Relaxed structures: TiSn3S3Se5

In TiSn3S3Se5, one Sn atom in 9 (site 1 of 3) was replaced by Ga or Sb. All runs used one cell of 36 atoms, in which the atoms and the lattice relaxed.

Ga substituting for Sn (site 1 of 3) in TiSn3S3Se5 (P3m1), 1 in 9, relaxed in PBE+D3(BJ) (VASP):
{"group": "P31m", "cell": {"a": 6.379, "c": 23.339}, "sites": [["Ga", "1a", 0, 0, 0.0089], ["S", "3c", 0, 0.325, 0.0655], ["S", "3c", 0, 0.6666, 0.4442], ["S", "3c", 0, 0.6668, 0.6772], ["Se", "3c", 0, 0.333, 0.3242], ["Se", "3c", 0, 0.3333, 0.562], ["Se", "3c", 0, 0.3338, 0.8114], ["Se", "3c", 0, 0.6662, 0.1832], ["Se", "3c", 0, 0.6825, 0.9352], ["Sn", "1a", 0, 0, 0.2533], ["Sn", "1a", 0, 0, 0.7412], ["Sn", "2b", "1/3", "2/3", 0.0042], ["Sn", "2b", "1/3", "2/3", 0.2536], ["Sn", "2b", "1/3", "2/3", 0.741], ["Ti", "1a", 0, 0, 0.4967], ["Ti", "2b", "1/3", "2/3", 0.4969]]}

Sb substituting for Sn (site 1 of 3) in TiSn3S3Se5 (P3m1), 1 in 9, relaxed in PBE+D3(BJ) (VASP):
{"group": "P31m", "cell": {"a": 6.422, "c": 23.624}, "sites": [["S", "3c", 0, 0.3412, 0.0665], ["S", "3c", 0, 0.6666, 0.4457], ["S", "3c", 0, 0.6667, 0.6769], ["Sb", "1a", 0, 0, 0.0024], ["Se", "3c", 0, 0.3333, 0.5613], ["Se", "3c", 0, 0.3336, 0.8085], ["Se", "3c", 0, 0.334, 0.3255], ["Se", "3c", 0, 0.6615, 0.9332], ["Se", "3c", 0, 0.6672, 0.1868], ["Sn", "1a", 0, 0, 0.2565], ["Sn", "1a", 0, 0, 0.7393], ["Sn", "2b", "1/3", "2/3", 0.0037], ["Sn", "2b", "1/3", "2/3", 0.256], ["Sn", "2b", "1/3", "2/3", 0.7392], ["Ti", "1a", 0, 0, 0.4968], ["Ti", "2b", "1/3", "2/3", 0.4971]]}
